Relaxed structures: MgHg2Zn3Te6

One point defect at a time was put into MgHg2Zn3Te6: Zn vacancy (site 3 of 3); Te vacancy (site 5 of 6). The perfect cell has 48 atoms. Its lattice was held, and the atoms relaxed.

A neutral Zn vacancy (site 3 of 3) in MgHg2Zn3Te6 (P3m1), 48-atom cell, relaxed in r2SCAN:
{"group": "P3m1", "cell": {"a": 8.917, "c": 22.103}, "sites": [["Hg", "1a", 0, 0, 0.665], ["Hg", "1c", "2/3", "1/3", 0.1689], ["Hg", "3d", 0.1536, 0.3072, 0.1625], ["Hg", "3d", 0.5, 0, 0.6673], ["Mg", "1c", "2/3", "1/3", 0.4937], ["Mg", "3d", 0.168, 0.336, 0.493], ["Te", "1a", 0, 0, 0.2286], ["Te", "1a", 0, 0, 0.539], ["Te", "1a", 0, 0, 0.876], ["Te", "1c", "2/3", "1/3", 0.0377], ["Te", "1c", "2/3", "1/3", 0.3668], ["Te", "1c", "2/3", "1/3", 0.7195], ["Te", "3d", 0, 0.5, 0.8774], ["Te", "3d", 0.0075, 0.5037, 0.2118], ["Te", "3d", 0.1651, 0.3303, 0.3674], ["Te", "3d", 0.166, 0.332, 0.0349], ["Te", "3d", 0.1662, 0.3324, 0.7189], ["Te", "3d", 0.5003, 0.0006, 0.5408], ["Zn", "1a", 0, 0, 0.9965], ["Zn", "1c", "2/3", "1/3", 0.8398], ["Zn", "3d", 0.0097, 0.5048, 0.3338], ["Zn", "3d", 0.1669, 0.3339, 0.8393], ["Zn", "3d", 0.5015, 0.003, 0.9987]]}

A neutral Zn vacancy (site 3 of 3) in MgHg2Zn3Te6 (P3m1), 48-atom cell, relaxed in PBEsol:
{"group": "P3m1", "cell": {"a": 8.848, "c": 21.915}, "sites": [["Hg", "1a", 0, 0, 0.6658], ["Hg", "1c", "2/3", "1/3", 0.1684], ["Hg", "3d", 0.1533, 0.3066, 0.1634], ["Hg", "3d", 0.5, 0, 0.6674], ["Mg", "1c", "2/3", "1/3", 0.493], ["Mg", "3d", 0.1676, 0.3351, 0.4914], ["Te", "1a", 0, 0, 0.2309], ["Te", "1a", 0, 0, 0.5398], ["Te", "1a", 0, 0, 0.876], ["Te", "1c", "2/3", "1/3", 0.0378], ["Te", "1c", "2/3", "1/3", 0.3655], ["Te", "1c", "2/3", "1/3", 0.7195], ["Te", "3d", 0.0001, 0.5001, 0.8777], ["Te", "3d", 0.0002, 0.5001, 0.5409], ["Te", "3d", 0.0073, 0.5037, 0.2117], ["Te", "3d", 0.1621, 0.3242, 0.365], ["Te", "3d", 0.1658, 0.3316, 0.0355], ["Te", "3d", 0.1664, 0.3327, 0.719], ["Zn", "1a", 0, 0, 0.9968], ["Zn", "1c", "2/3", "1/3", 0.8402], ["Zn", "3d", 0.0107, 0.5053, 0.3339], ["Zn", "3d", 0.167, 0.3341, 0.8396], ["Zn", "3d", 0.5012, 0.0023, 0.9993]]}

A neutral Te vacancy (site 5 of 6) in MgHg2Zn3Te6 (P3m1), 48-atom cell, relaxed in r2SCAN:
{"group": "P3m1", "cell": {"a": 8.917, "c": 22.103}, "sites": [["Hg", "1a", 0, 0, 0.67], ["Hg", "1c", "2/3", "1/3", 0.175], ["Hg", "3d", 0.1181, 0.2362, 0.1654], ["Hg", "3d", 0.5009, 0.0019, 0.6685], ["Mg", "1c", "2/3", "1/3", 0.4946], ["Mg", "3d", 0.1672, 0.3344, 0.4951], ["Te", "1a", 0, 0, 0.5401], ["Te", "1a", 0, 0, 0.8738], ["Te", "1c", "2/3", "1/3", 0.0399], ["Te", "1c", "2/3", "1/3", 0.3667], ["Te", "1c", "2/3", "1/3", 0.7204], ["Te", "3d", 0.0008, 0.5004, 0.879], ["Te", "3d", 0.0185, 0.5092, 0.205], ["Te", "3d", 0.1638, 0.3275, 0.036], ["Te", "3d", 0.1675, 0.3351, 0.7188], ["Te", "3d", 0.1691, 0.3382, 0.3663], ["Te", "3d", 0.5003, 0.0006, 0.5402], ["Zn", "1a", 0, 0, 0.3573], ["Zn", "1a", 0, 0, 0.9937], ["Zn", "1c", "2/3", "1/3", 0.8419], ["Zn", "3d", 0.1677, 0.3354, 0.8399], ["Zn", "3d", 0.5025, 0.0049, 0.0014], ["Zn", "3d", 0.5044, 0.0088, 0.3226]]}

A neutral Te vacancy (site 5 of 6) in MgHg2Zn3Te6 (P3m1), 48-atom cell, relaxed in PBEsol:
{"group": "P3m1", "cell": {"a": 8.848, "c": 21.915}, "sites": [["Hg", "1a", 0, 0, 0.6705], ["Hg", "1c", "2/3", "1/3", 0.1745], ["Hg", "3d", 0.1181, 0.2363, 0.1655], ["Hg", "3d", 0.5009, 0.0019, 0.6692], ["Mg", "1c", "2/3", "1/3", 0.494], ["Mg", "3d", 0.1672, 0.3344, 0.4946], ["Te", "1a", 0, 0, 0.5411], ["Te", "1a", 0, 0, 0.8738], ["Te", "1c", "2/3", "1/3", 0.0403], ["Te", "1c", "2/3", "1/3", 0.3655], ["Te", "1c", "2/3", "1/3", 0.7209], ["Te", "3d", 0.0009, 0.5004, 0.8796], ["Te", "3d", 0.02, 0.51, 0.2037], ["Te", "3d", 0.1636, 0.3271, 0.0363], ["Te", "3d", 0.1675, 0.3351, 0.7192], ["Te", "3d", 0.1697, 0.3394, 0.3652], ["Te", "3d", 0.5004, 0.0007, 0.5411], ["Zn", "1a", 0, 0, 0.3566], ["Zn", "1a", 0, 0, 0.9937], ["Zn", "1c", "2/3", "1/3", 0.8425], ["Zn", "3d", 0.1678, 0.3357, 0.8403], ["Zn", "3d", 0.5022, 0.0045, 0.0021], ["Zn", "3d", 0.5042, 0.0084, 0.3218]]}
